La2Cd6SiGe (Amm2)

This crystal was modelled from LaZn3Si (I4mm) by replacing 50% of the Si by Ge in an ordered pattern, then replacing Zn by Cd.

The geometry is from r2SCAN (500 eV cutoff) under symmetry constraints. Values from PBEsol and the machine-learned potential PET-OMat-S follow a separate relaxation.

Computing times, on virtual CPUs of a shared AMD EPYC server
Method | k-points | One run
r2SCAN | 7×6×7 | 2.8 min on 1 CPU
PBEsol | 7×6×7 | 2 min on 1 CPU
r2SCAN+SOC | 7×6×7 | 1.9 min on 4 CPUs
HISS | 7×6×7 | 80 s on 16 CPUs
HSE06 | 7×6×7 | 64 s on 16 CPUs
PET-OMat-S | n/a | under 1 s on 1 CPU
One run is the wall time to compute the 10-atom cell from scratch, at fixed geometry with those k-points, plus any analysis of its bands, orbitals and charges, which differs between methods.

The density of states is a broadened average over interpolated bands, and can be 20% or more from the value at the Fermi level itself.

Orthorhombic, Amm2 (No. 38), with a = 6.277 Å, b = 6.279 Å, c = 12.011 Å
Ge 2a (0, 0, 0.4018)
Si 2b (1/2, 0, 0.9015)
Cd 2b (1/2, 0, 0.1137), 2a (0, 0, 0.6179), 8f (0.254, 0.251, 0.2586)
La 2a (0, 0, 0.9899), 2b (1/2, 0, 0.4906)

At 0 K, PET-OMat-S finds no imaginary vibration in a supercell of 80 atoms.

Property | Method and value
Formation energy (eV/atom) | r2SCAN gives −0.405, PBEsol gives −0.377, PET-OMat-S gives −0.346
Volume per atom (Å³) | r2SCAN gives 23.67, PBEsol gives 22.81, PET-OMat-S gives 24.26
Bulk modulus (GPa) | PET-OMat-S gives 60
Density of states at E_F (states/eV per atom) | r2SCAN gives 0.26, PBEsol gives 0.29

It has no band gap in r2SCAN, and the states at the Fermi level are mainly La d and Cd p. It has none in HISS or HSE06 either.